Relaxed structures: SrAg2

One point defect at a time was put into SrAg2: Sr vacancy; Ag vacancy. The perfect cell has 24 atoms. Its lattice was held, and the atoms relaxed.

A neutral Sr vacancy in SrAg2 (Imma), 24-atom cell, relaxed in PBE (VASP):
{"group": "Fmm2", "cell": {"a": 9.697, "b": 15.542, "c": 16.779}, "sites": [["Ag", "8c", 0, 0.0949, 0.9546], ["Ag", "8c", 0, 0.0999, 0.4583], ["Ag", "8c", 0, 0.149, 0.7939], ["Ag", "8c", 0, 0.1544, 0.2939], ["Ag", "16e", 0.2461, 0.1538, 0.7064], ["Ag", "16e", 0.2469, 0.0959, 0.0446], ["Sr", "4a", 0, 0, 0.6454], ["Sr", "8b", 0.25, 0.25, 0.3977], ["Sr", "8c", 0, 0.2424, 0.1047], ["Sr", "8d", 0.2415, 0, 0.3491]]}

A neutral Ag vacancy in SrAg2 (Imma), 24-atom cell, relaxed in PBE (VASP):
23
Lattice="-4.8487 -7.7711 0 -4.8487 7.7711 0 4.8487 0 -8.3895" pbc="T T T"
Sr 0.064 -5.808 -8.078
Sr -0.064 1.963 -8.078
Ag -2.424 -3.514 -7.025
Ag -2.424 -0.391 -7.011
Ag 2.424 -0.379 -7.038
Ag -2.424 4.335 -6.988
Ag -0.018 -3.497 -5.561
Ag -4.85 -0.385 -5.563
Ag 0.001 -0.385 -5.563
Ag 0.018 4.274 -5.561
Sr -2.424 -5.847 -4.567
Sr -2.424 1.953 -4.536
Sr -2.424 -1.949 -3.836
Sr -2.424 5.815 -3.845
Ag -4.822 -4.296 -2.811
Ag -4.853 0.424 -2.824
Ag 0.005 0.424 -2.824
Ag -4.876 3.475 -2.811
Ag -7.273 0.288 -1.387
Ag -2.424 0.391 -1.371
Ag -2.424 3.485 -1.363
Sr -4.869 -1.926 -0.335
Sr -4.829 5.845 -0.335
